Relaxed structures: CaMgSi2O6

Biaxial strain was applied to CaMgSi2O6 in the (001) plane. Positive strain is tensile. The atoms and the rest of the lattice relaxed, so that the only stress is the imposed one.

CaMgSi2O6 (C2/c), -2% biaxial strain in the (001) plane, relaxed in LDA (VASP):
{"group": "C2/c", "cell": {"a": 9.481, "b": 8.594, "c": 5.244, "beta": 104.93}, "sites": [["Ca", "4e", 0, 0.3039, 0.25], ["Mg", "4e", 0, 0.0883, 0.75], ["O", "8f", 0.1136, 0.0897, 0.1388], ["O", "8f", 0.1383, 0.2425, 0.6694], ["O", "8f", 0.1456, 0.4771, 0.0083], ["Si", "8f", 0.2124, 0.4045, 0.7684]]}

CaMgSi2O6 (C2/c), -1% biaxial strain in the (001) plane, relaxed in LDA (VASP):
{"group": "C2/c", "cell": {"a": 9.578, "b": 8.682, "c": 5.226, "beta": 105.29}, "sites": [["Ca", "4e", 0, 0.3033, 0.25], ["Mg", "4e", 0, 0.0889, 0.75], ["O", "8f", 0.114, 0.0893, 0.1403], ["O", "8f", 0.138, 0.244, 0.6724], ["O", "8f", 0.1464, 0.4784, 0.0077], ["Si", "8f", 0.213, 0.4046, 0.7695]]}

CaMgSi2O6 (C2/c), +1% biaxial strain in the (001) plane, relaxed in LDA (VASP):
{"group": "C2/c", "cell": {"a": 9.771, "b": 8.857, "c": 5.199, "beta": 106.13}, "sites": [["Ca", "4e", 0, 0.3018, 0.75], ["Mg", "4e", 0, 0.0902, 0.25], ["O", "8f", 0.1145, 0.0889, 0.6426], ["O", "8f", 0.1376, 0.247, 0.1783], ["O", "8f", 0.1485, 0.4819, 0.5042], ["Si", "8f", 0.2141, 0.4049, 0.2705]]}

CaMgSi2O6 (C2/c), +2% biaxial strain in the (001) plane, relaxed in LDA (VASP):
{"group": "C2/c", "cell": {"a": 9.868, "b": 8.945, "c": 5.195, "beta": 106.65}, "sites": [["Ca", "4e", 0, 0.3005, 0.75], ["Mg", "4e", 0, 0.091, 0.25], ["O", "8f", 0.1148, 0.0888, 0.6436], ["O", "8f", 0.1375, 0.2483, 0.1811], ["O", "8f", 0.1496, 0.4846, 0.4997], ["Si", "8f", 0.2147, 0.4051, 0.2698]]}

CaMgSi2O6 (C2/c), +2% biaxial strain in the (001) plane, other dimensions held, relaxed in LDA (VASP):
{"group": "C2/c", "cell": {"a": 9.868, "b": 8.945, "c": 5.218, "beta": 105.98}, "sites": [["Ca", "4e", 0, 0.301, 0.75], ["Mg", "4e", 0, 0.0914, 0.25], ["O", "8f", 0.115, 0.0891, 0.6431], ["O", "8f", 0.1369, 0.2493, 0.1791], ["O", "8f", 0.1505, 0.4835, 0.5023], ["Si", "8f", 0.2148, 0.4053, 0.2694]]}
